Relaxed structures: GeCSi2O8

Hydrostatic pressure was applied to GeCSi2O8. The atoms and the lattice relaxed at each pressure.

GeCSi2O8 (P3), at 5 GPa, relaxed in PBE (VASP):
{"group": "P3", "cell": {"a": 4.666, "c": 8.358}, "sites": [["C", "1a", 0, 0, 0.9304], ["Ge", "1c", "2/3", "1/3", 0.0438], ["O", "1a", 0, 0, 0.7683], ["O", "1c", "2/3", "1/3", 0.2494], ["O", "3d", 0.0078, 0.2866, 0.9868], ["O", "3d", 0.3339, 0.3139, 0.5101], ["Si", "1a", 0, 0, 0.5772], ["Si", "1c", "2/3", "1/3", 0.4403]]}

GeCSi2O8 (P3), at 10 GPa, relaxed in PBE (VASP):
{"group": "P3", "cell": {"a": 4.569, "c": 8.288}, "sites": [["C", "1a", 0, 0, 0.9309], ["Ge", "1c", "2/3", "1/3", 0.0432], ["O", "1a", 0, 0, 0.7683], ["O", "1c", "2/3", "1/3", 0.2489], ["O", "3d", 0.02, 0.2969, 0.9872], ["O", "3d", 0.3339, 0.3258, 0.5099], ["Si", "1a", 0, 0, 0.5771], ["Si", "1c", "2/3", "1/3", 0.44]]}

GeCSi2O8 (P3), at 15 GPa, relaxed in PBE (VASP):
{"group": "P3", "cell": {"a": 4.498, "c": 8.218}, "sites": [["C", "1a", 0, 0, 0.9314], ["Ge", "1c", "2/3", "1/3", 0.0424], ["O", "1a", 0, 0, 0.7685], ["O", "1c", "2/3", "1/3", 0.2483], ["O", "3d", 0.0288, 0.3041, 0.9878], ["O", "3d", 0.334, 0.3339, 0.5098], ["Si", "1a", 0, 0, 0.5768], ["Si", "1c", "2/3", "1/3", 0.4397]]}
